Crystal record: Ca3NbFe2S9 (P-3m1)

This crystal was modelled from Sr3NbFe2O9 (P-3m1) by replacing O by S, then replacing Sr by Ca.

Our DFT code relaxed the cell in r2SCAN, with our DFT code's soft PAW datasets, plane waves to 500 eV, Gaussian smearing of 0.1 eV. That geometry also served for the hybrid HSE06 (our DFT code).

Computing times, on virtual CPUs of a shared AMD EPYC server
Method | k-points | One run
r2SCAN (our DFT code) | 5×5×4 | 89 s on 1 CPU
r2SCAN (VASP) | 5×5×4 | not given
r2SCAN (our DFT code, second run) | 5×5×4 | 54 s on 1 CPU
mBEEF (VASP) | 5×5×4 | not given
HSE06 (our DFT code) | 5×5×4 | 97 s on 12 CPUs
PBEsol+DMFT (w2dynamics) | 6×6×4 | not given
One run is the wall time to compute the 15-atom cell from scratch, at fixed geometry with those k-points, plus any analysis of its bands, orbitals and charges, which differs between methods. DMFT's k-points and times are for primitive cells, which can have fewer atoms, and one run covers its bands and all the iterations of its loop.

A machine-learned potential finds that this structure, once disturbed, distorts and gains at least 158 meV per atom. r2SCAN tends to overstate a metal's moments. The formation energy's elemental references include the S8 molecule. HSE06 tends to make a metal's bands too wide and its moments too large, so a GGA is often nearer to measurement. The density of states is a broadened average over interpolated bands, and can be 20% or more from the value at the Fermi level itself. Bulk Ca3NbFe2S9 was computed with parallel spins. At its relaxed geometry under PBEsol, one antiparallel start ends about 295 meV per magnetic atom higher, and no other order was tried. That test may not hold for r2SCAN, which finds much larger moments.

The crystal is trigonal (P-3m1). Its primitive cell in fractional coordinates:
a, b, c = 6.597, 6.597, 8.338 Å; α, β, γ = 90°, 90°, 120°
S 0.5 0 0
S 0 0.5 0
S 0.5 0.5 0
S 0.1714 0.8286 0.6684
S 0.8286 0.1714 0.3316
S 0.1714 0.3427 0.6684
S 0.8286 0.6573 0.3316
S 0.6573 0.8286 0.6684
S 0.3427 0.1714 0.3316
Fe 0.3333 0.6667 0.8559
Fe 0.6667 0.3333 0.1441
Ca 0 0 0
Ca 0.3333 0.6667 0.3913
Ca 0.6667 0.3333 0.6087
Nb 0 0 0.5

Method | Formation energy (eV/atom) | Spin moment per atom (μB) | Volume per atom (Å³) | Density of states within 0.4 eV of E_F (states/eV per atom)
r2SCAN | −1.062 | 0.56 | 20.95 | 0.37
HSE06 | n/a | 0.67 | n/a | 0.25

It has no band gap in r2SCAN, and the states at the Fermi level are mainly S p and Fe d. It has none in HSE06 either. PBEsol in our DFT code disagrees on the density of states within 0.4 eV of E_F, giving 0.53 states/eV per atom. Dynamical mean-field theory (PBEsol+DMFT in w2dynamics; U = 6.6 eV and J = 0.82 eV on Fe d; U = 3 eV and J = 0.48 eV on Nb d; a static U of 3 eV on S p) describes the paramagnet at 600 K. Such results depend on U and J, and some true Mott insulators stay metals. The paramagnet is a bad metal, in which d electrons of Fe scatter too strongly to form quasiparticles, so it has no mass enhancement. It has unscreened d moments of up to 2.6 μB.

At 0 K, PBEsol in our DFT code finds it unstable, with imaginary vibration at the zone centre (down to 148i cm⁻¹).